Relaxed structures: BaW2O6

In BaW2O6, a fraction x of the W atoms was replaced by Mo. Every composition used one cell of 9 atoms with 2 of these sites, and the atoms and the lattice relaxed.

BaW2O6 (P-31m), unstable to distortion according to a learned potential, relaxed in SOGGA (VASP):
{"group": "P-31m", "cell": {"a": 5.399, "c": 5.418}, "sites": [["Ba", "1a", 0, 0, 0], ["O", "6k", 0, 0.3932, 0.3059], ["W", "2d", "1/3", "2/3", 0.5]]}

BaMoWO6 (P312), spin-polarized, unstable to distortion according to a learned potential, relaxed in PBEsol (VASP):
{"group": "P312", "cell": {"a": 5.341, "c": 5.535}, "sites": [["Ba", "1a", 0, 0, 0], ["Mo", "1d", "1/3", "2/3", 0.5], ["O", "6l", 0.3955, 0.0083, 0.3046], ["W", "1f", "2/3", "1/3", 0.5]]}

BaMoWO6 (P312), spin-polarized, unstable to distortion according to a learned potential, relaxed in SOGGA (VASP):
{"group": "P312", "cell": {"a": 5.329, "c": 5.528}, "sites": [["Ba", "1a", 0, 0, 0], ["Mo", "1d", "1/3", "2/3", 0.5], ["O", "6l", 0.3954, 0.0083, 0.3043], ["W", "1f", "2/3", "1/3", 0.5]]}

BaMo2O6 (P-31m), spin-polarized, unstable to distortion according to a learned potential, relaxed in PBEsol (VASP):
{"group": "P-31m", "cell": {"a": 5.334, "c": 5.491}, "sites": [["Ba", "1a", 0, 0, 0], ["Mo", "2d", "1/3", "2/3", 0.5], ["O", "6k", 0, 0.3934, 0.3051]]}

BaMo2O6 (P-31m), spin-polarized, unstable to distortion according to a learned potential, relaxed in SOGGA (VASP):
{"group": "P-31m", "cell": {"a": 5.323, "c": 5.481}, "sites": [["Ba", "1a", 0, 0, 0], ["Mo", "2d", "1/3", "2/3", 0.5], ["O", "6k", 0, 0.3935, 0.3049]]}
